Relaxed structures: Sc5Ru4Pt

Films of Sc5Ru4Pt with (101) faces were cut to different thicknesses. Each has the bulk's composition, and bare surfaces. Indices refer to the conventional cell of the ordered crystal (P4/mmm). On the cubic axes of the simpler crystal in which Ru and Pt aren't told apart, (101) is of the type {510}. The in-plane lattice was held at the bulk's, and all atoms relaxed.

Sc5Ru4Pt (P4/mmm), relaxed in PBEsol:
{"group": "P4/mmm", "cell": {"a": 3.181, "c": 15.921}, "sites": [["Pt", "1d", 0.5, 0.5, 0.5], ["Ru", "2h", 0.5, 0.5, 0.1], ["Ru", "2h", 0.5, 0.5, 0.3002], ["Sc", "1a", 0, 0, 0], ["Sc", "2g", 0, 0, 0.1978], ["Sc", "2g", 0, 0, 0.3935]]}

The (101) surface of Sc5Ru4Pt (P4/mmm), 6.2 Å film, relaxed in r2SCAN:
20
Lattice="16.3682 0 0 0 3.2083 0 0 0 18.6151" pbc="T T F"
Sc 9.366 0 6.47
Ru 1.661 1.604 6.887
Sc 12.702 0 7.016
Ru 4.439 1.604 7.495
Pt 7.484 1.604 7.606
Sc 15.989 0 7.786
Ru 10.672 1.604 7.979
Sc 2.6 0 8.665
Ru 13.887 1.604 8.76
Sc 5.662 0 9.079
Sc 8.821 0 9.537
Ru 0.596 1.604 9.855
Sc 11.883 0 9.95
Ru 3.81 1.604 10.636
Sc 14.862 0 10.829
Pt 6.998 1.604 11.009
Ru 10.044 1.604 11.12
Sc 1.78 0 11.599
Ru 12.822 1.604 11.728
Sc 5.116 0 12.145

The (101) surface of Sc5Ru4Pt (P4/mmm), 6.2 Å film, relaxed in PBEsol:
20
Lattice="16.2359 0 0 0 3.1808 0 0 0 18.6151" pbc="T T F"
Sc 9.258 0 6.43
Sc 12.613 0 6.989
Ru 1.761 1.59 6.954
Ru 4.439 1.59 7.517
Pt 7.373 1.59 7.571
Sc 15.88 0 7.807
Ru 10.573 1.59 7.93
Sc 2.598 0 8.747
Ru 13.778 1.59 8.745
Sc 5.631 0 9.147
Sc 8.735 0 9.468
Sc 11.767 0 9.868
Ru 0.587 1.59 9.87
Ru 3.792 1.59 10.685
Sc 14.721 0 10.808
Pt 6.993 1.59 11.044
Ru 9.927 1.59 11.099
Sc 1.752 0 11.626
Ru 12.604 1.59 11.661
Sc 5.108 0 12.185

The (101) surface of Sc5Ru4Pt (P4/mmm), 9.4 Å film, relaxed in r2SCAN:
30
Lattice="16.3682 0 0 0 3.2083 0 0 0 21.7347" pbc="T T F"
Sc 9.465 0 6.531
Ru 1.758 1.604 6.739
Sc 12.726 0 7.113
Ru 4.287 1.604 7.279
Sc 15.987 0 7.738
Pt 7.591 1.604 7.651
Ru 10.727 1.604 8.124
Sc 2.562 0 8.634
Ru 13.941 1.604 8.808
Sc 5.6 0 8.905
Sc 8.855 0 9.561
Ru 0.641 1.604 9.693
Sc 12.002 0 10.097
Ru 3.829 1.604 10.413
Sc 15.111 0 10.867
Pt 6.927 1.604 10.867
Ru 10.025 1.604 11.322
Sc 1.852 0 11.638
Ru 13.213 1.604 12.042
Sc 4.999 0 12.174
Sc 8.254 0 12.829
Ru 16.281 1.604 12.926
Sc 11.292 0 13.101
Ru 3.127 1.604 13.611
Sc 14.235 0 13.997
Pt 6.263 1.604 14.083
Ru 9.567 1.604 14.455
Sc 1.128 0 14.622
Ru 12.096 1.604 14.996
Sc 4.389 0 15.204

The (101) surface of Sc5Ru4Pt (P4/mmm), 9.4 Å film, relaxed in PBEsol:
30
Lattice="16.2359 0 0 0 3.1808 0 0 0 21.7347" pbc="T T F"
Sc 9.387 0 6.541
Ru 1.768 1.59 6.798
Sc 12.629 0 7.138
Ru 4.297 1.59 7.317
Pt 7.501 1.59 7.642
Sc 15.872 0 7.751
Ru 10.637 1.59 8.142
Sc 2.558 0 8.669
Ru 13.829 1.59 8.829
Sc 5.563 0 8.94
Sc 8.772 0 9.543
Ru 0.636 1.59 9.7
Sc 11.905 0 10.097
Ru 3.805 1.59 10.439
Sc 14.989 0 10.867
Pt 6.871 1.59 10.867
Ru 9.937 1.59 11.296
Sc 1.837 0 11.638
Ru 13.106 1.59 12.035
Sc 4.97 0 12.192
Sc 8.179 0 12.795
Ru 16.148 1.59 12.905
Sc 11.184 0 13.066
Ru 3.105 1.59 13.593
Sc 14.105 0 13.983
Pt 6.241 1.59 14.093
Ru 9.445 1.59 14.418
Sc 1.113 0 14.596
Ru 11.974 1.59 14.936
Sc 4.355 0 15.193

The (101) surface of Sc5Ru4Pt (P4/mmm), 12.5 Å film, relaxed in r2SCAN:
40
Lattice="16.3682 0 0 0 3.2083 0 0 0 24.8543" pbc="T T F"
Sc 9.452 0 6.522
Ru 1.68 1.604 6.715
Sc 12.691 0 7.138
Ru 4.269 1.604 7.244
Sc 15.974 0 7.72
Pt 7.614 1.604 7.653
Ru 10.719 1.604 8.141
Sc 2.55 0 8.585
Sc 5.593 0 8.842
Ru 13.908 1.604 8.813
Sc 8.865 0 9.564
Ru 0.623 1.604 9.652
Sc 11.985 0 10.152
Ru 3.829 1.604 10.344
Sc 15.104 0 10.846
Pt 6.906 1.604 10.823
Ru 10.061 1.604 11.38
Sc 1.857 0 11.605
Sc 4.965 0 12.129
Ru 13.232 1.604 12.059
Sc 8.261 0 12.725
Ru 16.362 1.604 12.795
Sc 11.369 0 13.249
Ru 3.164 1.604 13.474
Sc 14.49 0 14.008
Pt 6.319 1.604 14.031
Ru 9.397 1.604 14.511
Sc 1.24 0 14.702
Ru 12.602 1.604 15.203
Sc 4.36 0 15.29
Sc 7.632 0 16.012
Ru 15.686 1.604 16.041
Sc 10.676 0 16.27
Ru 2.507 1.604 16.713
Sc 13.62 0 17.134
Pt 5.611 1.604 17.202
Ru 8.956 1.604 17.61
Sc 0.534 0 17.716
Ru 11.545 1.604 18.139
Sc 3.773 0 18.332

The (101) surface of Sc5Ru4Pt (P4/mmm), 12.5 Å film, relaxed in PBEsol:
40
Lattice="16.2359 0 0 0 3.1808 0 0 0 24.8543" pbc="T T F"
Sc 9.386 0 6.559
Ru 1.683 1.59 6.778
Sc 12.596 0 7.18
Ru 4.252 1.59 7.286
Sc 15.849 0 7.741
Pt 7.548 1.59 7.682
Ru 10.633 1.59 8.184
Sc 2.536 0 8.63
Ru 13.795 1.59 8.85
Sc 5.557 0 8.875
Sc 8.794 0 9.585
Ru 0.615 1.59 9.666
Sc 11.892 0 10.176
Ru 3.802 1.59 10.364
Pt 6.851 1.59 10.837
Sc 14.983 0 10.857
Ru 9.983 1.59 11.39
Sc 1.841 0 11.611
Sc 4.928 0 12.136
Ru 13.126 1.59 12.067
Sc 8.191 0 12.718
Ru 16.228 1.59 12.788
Sc 11.277 0 13.244
Ru 3.135 1.59 13.464
Sc 14.371 0 13.997
Pt 6.268 1.59 14.017
Ru 9.317 1.59 14.49
Sc 1.226 0 14.678
Ru 12.503 1.59 15.188
Sc 4.324 0 15.27
Sc 7.561 0 15.98
Ru 15.559 1.59 16.005
Sc 10.583 0 16.225
Ru 2.485 1.59 16.67
Sc 13.505 0 17.113
Pt 5.57 1.59 17.172
Ru 8.867 1.59 17.569
Sc 0.522 0 17.674
Ru 11.435 1.59 18.076
Sc 3.733 0 18.295
